Tetragonal Sc3Pd2Cu from first principles

The starting structure is a calculated one from the Open Quantum Materials Database.

The geometry is from r2SCAN (our DFT code, 500 eV cutoff) under symmetry constraints. Single-point runs followed with the hybrid HSE06 (our DFT code). Values from PBEsol (our DFT code) and the machine-learned potential SevenNet-l3i5 follow a separate relaxation.

Computing times, on virtual CPUs of a shared AMD EPYC server
Method | k-points | One run
r2SCAN (our DFT code) | 12×12×4 | 54 s on 1 CPU
r2SCAN (VASP) | 12×12×4 | not given
PBEsol (our DFT code) | 12×12×4 | 40 s on 1 CPU
TM (VASP) | 12×12×4 | not given
r2SCAN+D3(BJ) (our DFT code) | 12×12×4 | 50 s on 1 CPU
HSE06 (our DFT code) | 11×11×4 | 55 s on 8 CPUs
SevenNet-l3i5 | n/a | under 1 s on 1 CPU
One run is the wall time to compute the 6-atom cell from scratch, at fixed geometry with those k-points, plus any analysis of its bands, orbitals and charges, which differs between methods.

HSE06 tends to make a metal's bands too wide and its moments too large, so a GGA is often nearer to measurement. The density of states is a broadened average over interpolated bands, and can be 20% or more from the value at the Fermi level itself.

data_Sc3Pd2Cu
_symmetry_space_group_name_H-M 'P4/mmm'
_symmetry_Int_Tables_number 123
_cell_length_a 3.288
_cell_length_b 3.288
_cell_length_c 9.755
_cell_angle_alpha 90
_cell_angle_beta 90
_cell_angle_gamma 90
loop_
_atom_site_label
_atom_site_fract_x
_atom_site_fract_y
_atom_site_fract_z
Sc1 0 0 0
Sc2 0 0 0.3373
Cu1 0.5 0.5 0.5
Pd1 0.5 0.5 0.1669

Property | Method and value
Formation energy (eV/atom) | r2SCAN gives −0.720, PBEsol gives −0.689, SevenNet-l3i5 gives −0.707
Volume per atom (Å³) | r2SCAN gives 17.57, PBEsol gives 17.14, SevenNet-l3i5 gives 17.86
Bulk modulus (GPa) | PBEsol gives 114, SevenNet-l3i5 gives 105
Density of states at E_F (states/eV per atom) | r2SCAN gives 0.62, HSE06 gives 0.50, PBEsol gives 0.68
Highest phonon at Γ (cm⁻¹) | PBEsol gives 260, SevenNet-l3i5 gives 238

It has no band gap in r2SCAN. It has none in HSE06 either.

At 0 K, PBEsol finds no imaginary vibration at the zone centre, though SevenNet-l3i5 finds it unstable, with imaginary vibration in a supercell of 24 atoms (down to 29i cm⁻¹).